Relaxed structures: Mn2Fe2Ni3

The amount of Pt in Mn2Fe2Ni3 was varied, by putting it in place of one Ni atom (next to 4 Fe, 4 Mn and 4 Ni) in cells of 35 and 14 atoms. In each cell the atoms and the lattice relaxed.

Pt substituting for Ni (next to 4 Fe, 4 Mn and 4 Ni) in Mn2Fe2Ni3 (I4mm), 6.67% Pt, spin-polarized, relaxed in PBEsol (doubtful):
{"group": "I4", "cell": {"a": 5.486, "c": 24.673}, "sites": [["Fe", "2a", 0, 0, 0.573], ["Fe", "2a", 0, 0, 0.8565], ["Fe", "8c", 0.1012, 0.7008, 0.3548], ["Fe", "8c", 0.1018, 0.696, 0.0739], ["Mn", "2a", 0, 0, 0.2859], ["Mn", "2a", 0, 0, 0.4256], ["Mn", "8c", 0.0965, 0.7032, 0.7869], ["Mn", "8c", 0.1062, 0.6895, 0.9247], ["Ni", "2a", 0, 0, 0.1443], ["Ni", "2a", 0, 0, 0.7162], ["Ni", "8c", 0.0921, 0.7037, 0.4987], ["Ni", "8c", 0.0999, 0.6997, 0.2164], ["Ni", "8c", 0.1004, 0.7002, 0.6446], ["Pt", "2a", 0, 0, 0.9983]]}

Pt substituting for Ni (next to 4 Fe, 4 Mn and 4 Ni) in Mn2Fe2Ni3 (I4mm), 16.7% Pt, spin-polarized, relaxed in PBEsol (doubtful):
14
Lattice="-3.4972 0 0 0 3.4975 0 0 -1.7487 -12.3769" pbc="T T T"
Fe 0 0 -10.499
Fe -1.749 1.749 -10.5
Ni -1.749 0 -8.769
Ni 0 1.749 -8.77
Ni 0 0 -7.014
Ni -1.749 1.749 -7.011
Mn -1.749 0 -5.291
Mn 0 1.749 -5.288
Fe 0 0 -3.612
Fe -1.749 1.749 -3.584
Mn -1.749 0 -1.92
Mn 0 1.749 -1.92
Pt 0 0 -0.04
Ni -1.749 1.749 -0.043

Pt substituting for Ni (next to 4 Fe, 4 Mn and 4 Ni) in Mn2Fe2Ni3 (I4mm), 16.7% Pt, spin-polarized, relaxed in r2SCAN (doubtful):
14
Lattice="-3.8409 0 0 0 3.8382 0 0 -1.9191 -11.9193" pbc="T T T"
Pt 0 1.919 -11.756
Ni -1.92 0 -11.74
Fe 0 0 -10.015
Fe -1.92 1.919 -10.015
Ni -1.92 0 -8.49
Ni 0 1.919 -8.482
Ni 0 0 -6.922
Ni -1.92 1.919 -6.921
Mn -1.92 0 -5.348
Mn 0 1.919 -5.346
Fe 0 0 -3.517
Fe -1.92 1.919 -3.508
Mn -1.92 0 -1.649
Mn 0 1.919 -1.648
